Relaxed structures: Ni7Ge4

In Ni7Ge4, every Ni atom was replaced by Co, Ru, Pd or Pt. Each began in the structure of Ni7Ge4, and the atoms and the lattice relaxed within its symmetry.

Ni7Ge4 (Imm2), relaxed in r2SCAN (VASP):
{"group": "Imm2", "cell": {"a": 3.915, "b": 9.96, "c": 6.794}, "sites": [["Ge", "2a", 0, 0, 0.3478], ["Ge", "2b", 0, 0.5, 0.3054], ["Ge", "4d", 0, 0.2487, 0.9986], ["Ni", "2a", 0, 0, 0.9992], ["Ni", "4d", 0, 0.1244, 0.662], ["Ni", "4d", 0, 0.2441, 0.3318], ["Ni", "4d", 0, 0.3777, 0.6708]]}

Ni7Ge4 (Imm2), relaxed in PBEsol (GPAW):
{"group": "Imm2", "cell": {"a": 3.912, "b": 9.911, "c": 6.787}, "sites": [["Ge", "2a", 0, 0, 0.3486], ["Ge", "2b", 0, 0.5, 0.3039], ["Ge", "4d", 0, 0.2506, 0.9987], ["Ni", "2a", 0, 0, 0.9995], ["Ni", "4d", 0, 0.1247, 0.6622], ["Ni", "4d", 0, 0.2454, 0.3319], ["Ni", "4d", 0, 0.3776, 0.6707]]}

Ru7Ge4 (Imm2), relaxed in PBEsol (GPAW):
{"group": "Imm2", "cell": {"a": 3.952, "b": 11.182, "c": 7.006}, "sites": [["Ge", "2a", 0, 0, 0.3154], ["Ge", "2b", 0, 0.5, 0.2009], ["Ge", "4d", 0, 0.2206, 0.0437], ["Ru", "2a", 0, 0, 0.9582], ["Ru", "4d", 0, 0.1266, 0.6002], ["Ru", "4d", 0, 0.3106, 0.3572], ["Ru", "4d", 0, 0.3659, 0.7512]]}

Pd7Ge4 (Imm2), relaxed in PBEsol (GPAW):
{"group": "Imm2", "cell": {"a": 3.846, "b": 11.834, "c": 7.301}, "sites": [["Ge", "2a", 0, 0, 0.3054], ["Ge", "2b", 0, 0.5, 0.2077], ["Ge", "4d", 0, 0.2234, 0.0541], ["Pd", "2a", 0, 0, 0.9606], ["Pd", "4d", 0, 0.1217, 0.5797], ["Pd", "4d", 0, 0.3172, 0.3596], ["Pd", "4d", 0, 0.3628, 0.7593]]}

Pt7Ge4 (Imm2), relaxed in PBEsol (GPAW):
{"group": "Imm2", "cell": {"a": 3.619, "b": 14.667, "c": 6.639}, "sites": [["Ge", "2a", 0, 0, 0.3654], ["Ge", "2b", 0, 0.5, 0.2253], ["Ge", "4d", 0, 0.1731, 0.9995], ["Pt", "2a", 0, 0, 0.9835], ["Pt", "4d", 0, 0.121, 0.6313], ["Pt", "4d", 0, 0.2491, 0.3256], ["Pt", "4d", 0, 0.3899, 0.746]]}

Pt7Ge4 (Imm2), held on the lattice of Ni7Ge4, relaxed in r2SCAN (VASP):
{"group": "Imm2", "cell": {"a": 3.915, "b": 9.961, "c": 6.794}, "sites": [["Ge", "2a", 0, 0, 0.2911], ["Ge", "2b", 0, 0.5, 0.1052], ["Ge", "4d", 0, 0.2172, 0.0699], ["Pt", "2a", 0, 0, 0.9431], ["Pt", "4d", 0, 0.1303, 0.5974], ["Pt", "4d", 0, 0.3389, 0.371], ["Pt", "4d", 0, 0.3628, 0.7815]]}

Pt7Ge4 (Imm2), held on the lattice of Ni7Ge4, relaxed in PBEsol (GPAW):
{"group": "Imm2", "cell": {"a": 3.912, "b": 9.911, "c": 6.787}, "sites": [["Ge", "2a", 0, 0, 0.292], ["Ge", "2b", 0, 0.5, 0.1032], ["Ge", "4d", 0, 0.2178, 0.0696], ["Pt", "2a", 0, 0, 0.9424], ["Pt", "4d", 0, 0.1307, 0.5993], ["Pt", "4d", 0, 0.3394, 0.3717], ["Pt", "4d", 0, 0.3629, 0.7802]]}
